Relaxed structures: MoRh2Co

In MoRh2Co, every Rh atom was replaced by Cu, Ag or Pt. Each began in the structure of MoRh2Co, and the atoms and the lattice relaxed within its symmetry.

MoPt2Co (Cmcm), spin-polarized, relaxed in PBEsol (VASP):
{"group": "Cmcm", "cell": {"a": 5.338, "b": 9.444, "c": 4.375}, "sites": [["Co", "4c", 0, 0.3283, 0.25], ["Mo", "4c", 0, 0.1725, 0.75], ["Pt", "8g", 0.2492, 0.4126, 0.75]]}

MoPt2Co (Cmcm), held on the lattice of MoRh2Co, spin-polarized, relaxed in PBEsol (VASP):
{"group": "Cmcm", "cell": {"a": 5.324, "b": 9.227, "c": 4.221}, "sites": [["Co", "4c", 0, 0.3297, 0.25], ["Mo", "4c", 0, 0.1723, 0.75], ["Pt", "8g", 0.2481, 0.4126, 0.75]]}
